Relaxed structures: ZnVAlO4

One point defect at a time was put into ZnVAlO4: O vacancy (next to 2 Al, 1 V and 1 Zn); V-on-Al antisite. The perfect cell has 28 atoms. Its lattice was held, and the atoms relaxed.

ZnVAlO4 (Imma), spin-polarized, relaxed in PBEsol:
{"group": "Imma", "cell": {"a": 5.721, "b": 5.784, "c": 8.391}, "sites": [["Al", "4b", 0, 0, 0.5], ["O", "8h", 0, 0.0134, 0.7284], ["O", "8i", 0.2213, 0.25, 0.5094], ["V", "4d", 0.25, 0.25, 0.75], ["Zn", "4e", 0, 0.25, 0.1252]]}

A neutral O vacancy (next to 2 Al, 1 V and 1 Zn) in ZnVAlO4 (Imma), 28-atom cell, spin-polarized, relaxed in r2SCAN:
27
Lattice="0 5.8224 0 5.7207 0 0 0 0 -8.4317" pbc="T T T"
V 0 5.763 -8.43
V 0 2.806 -8.314
O 1.348 4.28 -8.202
O 4.373 4.28 -8.202
Zn 2.86 1.49 -7.358
O 0 5.57 -6.417
Al 1.471 4.424 -6.309
Al 4.249 4.424 -6.309
O 2.86 5.669 -6.28
O 2.86 3.095 -6.218
Zn 0 1.814 -5.518
O 1.515 4.379 -4.408
O 4.206 4.379 -4.408
V 2.86 0.058 -4.222
V 2.86 2.89 -4.208
O 1.477 1.459 -4.052
O 4.244 1.459 -4.052
Zn 0 4.334 -3.153
O 2.86 0.188 -2.164
O 2.86 2.744 -2.196
Al 1.419 1.449 -2.113
Al 4.302 1.449 -2.113
O 0 0.131 -2.003
O 0 2.712 -2
Zn 2.86 4.368 -1.061
O 1.36 1.412 -0.181
O 4.36 1.412 -0.181

A neutral O vacancy (next to 2 Al, 1 V and 1 Zn) in ZnVAlO4 (Imma), 28-atom cell, spin-polarized, relaxed in PBEsol:
27
Lattice="0 5.7215 0 5.7837 0 0 0 0 -8.3907" pbc="T T T"
V 0 5.705 -8.368
V 0 2.728 -8.262
O 1.341 4.225 -8.166
O 4.443 4.225 -8.166
Zn 2.892 1.471 -7.341
Al 1.482 4.339 -6.27
Al 4.302 4.339 -6.27
O 0 5.481 -6.345
O 2.892 3.04 -6.197
O 2.892 5.595 -6.216
Zn 0 1.772 -5.543
O 1.563 4.291 -4.363
O 4.221 4.291 -4.363
V 2.892 0.09 -4.201
V 2.892 2.793 -4.192
O 1.476 1.446 -4.054
O 4.308 1.446 -4.054
Zn 0 4.27 -3.155
O 2.892 0.158 -2.195
O 2.892 2.68 -2.183
Al 1.427 1.423 -2.105
Al 4.357 1.423 -2.105
O 0 0.143 -2.007
O 0 2.687 -1.965
Zn 2.892 4.278 -1.027
O 1.398 1.369 -0.187
O 4.386 1.369 -0.187

A neutral V-on-Al antisite in ZnVAlO4 (Imma), 28-atom cell, spin-polarized, relaxed in r2SCAN:
{"group": "P2/m", "cell": {"a": 5.721, "b": 5.822, "c": 8.432, "beta": 90.0}, "sites": [["Al", "1a", 0, 0, 0], ["Al", "1f", 0, 0.5, 0.5], ["Al", "1h", 0.5, 0.5, 0.5], ["O", "2m", 0.0119, 0, 0.2274], ["O", "2m", 0.4867, 0, 0.2387], ["O", "2n", 0.0191, 0.5, 0.2726], ["O", "2n", 0.489, 0.5, 0.2727], ["O", "4o", 0.2371, 0.227, 0.0093], ["O", "4o", 0.2494, 0.281, 0.491], ["V", "1d", 0.5, 0, 0], ["V", "4o", 0.2528, 0.2481, 0.2489], ["Zn", "2m", 0.2419, 0, 0.6179], ["Zn", "2n", 0.2449, 0.5, 0.8736]]}

A neutral V-on-Al antisite in ZnVAlO4 (Imma), 28-atom cell, spin-polarized, relaxed in PBEsol:
{"group": "P2/m", "cell": {"a": 5.784, "b": 5.721, "c": 8.391, "beta": 90.0}, "sites": [["Al", "1b", 0, 0.5, 0], ["Al", "1e", 0.5, 0.5, 0], ["Al", "1g", 0.5, 0, 0.5], ["O", "2m", 0.01, 0, 0.2607], ["O", "2m", 0.4831, 0, 0.272], ["O", "2n", 0.0065, 0.5, 0.2272], ["O", "2n", 0.4806, 0.5, 0.2273], ["O", "4o", 0.2503, 0.2792, 0.0119], ["O", "4o", 0.2621, 0.228, 0.4918], ["V", "1c", 0, 0, 0.5], ["V", "4o", 0.2436, 0.2508, 0.2538], ["Zn", "2m", 0.2619, 0, 0.8802], ["Zn", "2n", 0.2568, 0.5, 0.6299]]}
